Relaxed structures: Al2C

Films of Al2C with (11-20) faces were cut to different thicknesses. Each has the bulk's composition, and bare surfaces. The in-plane lattice was held at the bulk's, and all atoms relaxed.

The (11-20) surface of Al2C (P-3m1), 4.6 Å film, relaxed in r2SCAN:
9
Lattice="4.4847 0 0 0 5.3237 0 0 0 16.0854" pbc="T T F"
C 0 2.662 6.497
Al 1.119 1.04 6.602
Al 3.366 4.284 6.602
C 0 0 8.043
Al 3.463 1.753 8.043
Al 1.022 3.571 8.043
Al 1.119 1.04 9.484
Al 3.366 4.284 9.484
C 0 2.662 9.589

The (11-20) surface of Al2C (P-3m1), 4.6 Å film, relaxed in PBEsol:
9
Lattice="4.4673 0 0 0 5.3303 0 0 0 16.0854" pbc="T T F"
C 0 2.665 6.495
Al 1.116 1.029 6.585
Al 3.351 4.301 6.585
C 0 0 8.043
Al 3.445 1.76 8.043
Al 1.022 3.57 8.043
Al 1.116 1.029 9.5
Al 3.351 4.301 9.5
C 0 2.665 9.59

The (11-20) surface of Al2C (P-3m1), 6.2 Å film, relaxed in r2SCAN:
12
Lattice="4.4847 0 0 0 5.3237 0 0 0 17.6281" pbc="T T F"
C 0 2.662 6.563
Al 1.094 1.037 6.65
Al 3.39 4.287 6.65
C 0 0 7.998
Al 3.436 1.743 8.044
Al 1.048 3.581 8.044
Al 1.048 0.919 9.584
C 0 2.662 9.63
Al 3.436 4.405 9.584
Al 3.39 1.625 10.978
Al 1.094 3.699 10.978
C 0 0 11.065

The (11-20) surface of Al2C (P-3m1), 6.2 Å film, relaxed in PBEsol:
12
Lattice="4.4673 0 0 0 5.3303 0 0 0 17.6281" pbc="T T F"
Al 1.098 1.031 6.632
C 0 2.665 6.555
Al 3.369 4.3 6.632
C 0 0 7.999
Al 3.417 1.747 8.045
Al 1.05 3.584 8.045
Al 1.05 0.918 9.584
C 0 2.665 9.629
Al 3.417 4.412 9.584
Al 3.369 1.634 10.996
Al 1.098 3.696 10.996
C 0 0 11.073

The (11-20) surface of Al2C (P-3m1), 7.7 Å film, relaxed in r2SCAN:
15
Lattice="4.4847 0 0 0 5.3237 0 0 0 19.1707" pbc="T T F"
C 0 2.662 6.525
Al 1.119 1.063 6.686
Al 3.366 4.26 6.686
C 0 0 8.031
Al 3.446 1.757 8.034
Al 1.038 3.567 8.034
Al 1.062 0.919 9.585
C 0 2.662 9.585
Al 3.422 4.405 9.585
C 0 0 11.14
Al 3.446 1.757 11.137
Al 1.038 3.567 11.137
Al 1.119 1.063 12.484
Al 3.366 4.26 12.484
C 0 2.662 12.646

The (11-20) surface of Al2C (P-3m1), 7.7 Å film, relaxed in PBEsol:
15
Lattice="4.4673 0 0 0 5.3303 0 0 0 19.1707" pbc="T T F"
C 0 2.665 6.516
Al 1.12 1.058 6.673
Al 3.347 4.272 6.673
C 0 0 8.03
Al 3.427 1.761 8.033
Al 1.04 3.569 8.033
Al 1.069 0.919 9.585
C 0 2.665 9.585
Al 3.399 4.412 9.585
C 0 0 11.141
Al 3.427 1.761 11.138
Al 1.04 3.569 11.138
Al 1.12 1.058 12.498
Al 3.347 4.272 12.498
C 0 2.665 12.654
